Relaxed structures: LaPt2Al3

One point defect at a time was put into LaPt2Al3: Pt-on-Al antisite; La vacancy; Pt vacancy. The perfect cell has 36 atoms. Its lattice was held, and the atoms relaxed.

LaPt2Al3 (P6/mmm), relaxed in PBEsol:
{"group": "P6/mmm", "cell": {"a": 5.506, "c": 4.172}, "sites": [["Al", "3g", 0, 0.5, 0.5], ["La", "1a", 0, 0, 0], ["Pt", "2c", "1/3", "2/3", 0]]}

LaPt2Al3 (P6/mmm), relaxed in r2SCAN+SOC:
{"group": "P6/mmm", "cell": {"a": 5.536, "c": 4.188}, "sites": [["Al", "3g", 0, 0.5, 0.5], ["La", "1a", 0, 0, 0], ["Pt", "2c", "1/3", "2/3", 0]]}

A neutral Pt-on-Al antisite in LaPt2Al3 (P6/mmm), 36-atom cell, relaxed in r2SCAN:
{"group": "C2/m", "cell": {"a": 16.623, "b": 9.597, "c": 10.05, "beta": 123.46}, "sites": [["Al", "2b", 0, 0.5, 0], ["Al", "4e", 0.25, 0.25, 0], ["Al", "4f", 0.25, 0.25, 0.5], ["Al", "4i", 0.165, 0, 0.9998], ["Al", "4i", 0.1691, 0.5, 0.5007], ["Al", "8j", 0.0828, 0.2367, 0.4985], ["Al", "8j", 0.084, 0.2479, 0.0055], ["La", "4i", 0.0808, 0, 0.2504], ["La", "4i", 0.0835, 0.5, 0.7508], ["La", "4i", 0.2453, 0, 0.745], ["Pt", "2c", 0, 0, 0.5], ["Pt", "8j", 0.0824, 0.337, 0.2508], ["Pt", "8j", 0.087, 0.1813, 0.7614], ["Pt", "8j", 0.2473, 0.3341, 0.7475]]}

A neutral Pt-on-Al antisite in LaPt2Al3 (P6/mmm), 36-atom cell, relaxed in PBEsol:
{"group": "C2/m", "cell": {"a": 16.518, "b": 9.537, "c": 9.996, "beta": 123.42}, "sites": [["Al", "2b", 0, 0.5, 0], ["Al", "4e", 0.25, 0.25, 0], ["Al", "4f", 0.25, 0.25, 0.5], ["Al", "4i", 0.1647, 0, 0.9988], ["Al", "4i", 0.1689, 0.5, 0.5005], ["Al", "8j", 0.0834, 0.2351, 0.4988], ["Al", "8j", 0.0841, 0.2479, 0.0059], ["La", "4i", 0.081, 0, 0.2506], ["La", "4i", 0.0836, 0.5, 0.7508], ["La", "4i", 0.2457, 0, 0.7454], ["Pt", "2c", 0, 0, 0.5], ["Pt", "8j", 0.082, 0.3368, 0.2509], ["Pt", "8j", 0.0866, 0.181, 0.7606], ["Pt", "8j", 0.2471, 0.3346, 0.7477]]}

A neutral La vacancy in LaPt2Al3 (P6/mmm), 36-atom cell, relaxed in r2SCAN:
{"group": "R-3m", "cell": {"a": 9.597, "c": 25.153}, "sites": [["Al", "18h", 0.0012, 0.5006, 0.0787], ["Al", "18h", 0.0039, 0.5019, 0.4157], ["Al", "18h", 0.0067, 0.5034, 0.2496], ["La", "3b", 0, 0, 0.5], ["La", "6c", 0, 0, 0.1687], ["La", "6c", 0, 0, 0.3341], ["Pt", "18f", 0, 0.3119, 0], ["Pt", "18g", 0, 0.339, 0.5]]}

A neutral La vacancy in LaPt2Al3 (P6/mmm), 36-atom cell, relaxed in PBEsol:
{"group": "R-3m", "cell": {"a": 9.537, "c": 25.029}, "sites": [["Al", "18h", 0.0009, 0.5005, 0.0785], ["Al", "18h", 0.0038, 0.5019, 0.4159], ["Al", "18h", 0.0064, 0.5032, 0.2495], ["La", "3b", 0, 0, 0.5], ["La", "6c", 0, 0, 0.1688], ["La", "6c", 0, 0, 0.334], ["Pt", "18f", 0, 0.3121, 0], ["Pt", "18g", 0, 0.338, 0.5]]}

A neutral Pt vacancy in LaPt2Al3 (P6/mmm), 36-atom cell, relaxed in r2SCAN:
{"group": "R32", "cell": {"a": 9.597, "c": 25.153}, "sites": [["Al", "18f", 0.0003, 0.1667, 0.5839], ["Al", "18f", 0.0023, 0.168, 0.9163], ["Al", "18f", 0.0027, 0.1685, 0.7507], ["La", "9d", 0, 0.6664, 0], ["La", "9e", 0, 0.6748, 0.5], ["Pt", "3a", 0, 0, 0], ["Pt", "6c", 0, 0, 0.1666], ["Pt", "6c", 0, 0, 0.3316], ["Pt", "9d", 0, 0.3334, 0], ["Pt", "9e", 0, 0.3295, 0.5]]}

A neutral Pt vacancy in LaPt2Al3 (P6/mmm), 36-atom cell, relaxed in PBEsol:
{"group": "R32", "cell": {"a": 9.537, "c": 25.029}, "sites": [["Al", "18f", 0.0003, 0.1662, 0.5832], ["Al", "18f", 0.0018, 0.1678, 0.9164], ["Al", "18f", 0.0022, 0.1682, 0.7505], ["La", "9d", 0, 0.6662, 0], ["La", "9e", 0, 0.6743, 0.5], ["Pt", "3a", 0, 0, 0], ["Pt", "6c", 0, 0, 0.1667], ["Pt", "6c", 0, 0, 0.3319], ["Pt", "9d", 0, 0.3338, 0], ["Pt", "9e", 0, 0.3318, 0.5]]}

A neutral Pt vacancy in LaPt2Al3 (P6/mmm), 36-atom cell, relaxed in r2SCAN+SOC:
{"group": "R32", "cell": {"a": 9.589, "c": 25.129}, "sites": [["Al", "18f", 0.0003, 0.1669, 0.0838], ["Al", "18f", 0.0022, 0.168, 0.4162], ["Al", "18f", 0.0025, 0.1684, 0.2506], ["La", "9d", 0, 0.6748, 0], ["La", "9e", 0, 0.6662, 0.5], ["Pt", "3b", 0, 0, 0.5], ["Pt", "6c", 0, 0, 0.1683], ["Pt", "6c", 0, 0, 0.3334], ["Pt", "9d", 0, 0.3297, 0], ["Pt", "9e", 0, 0.333, 0.5]]}
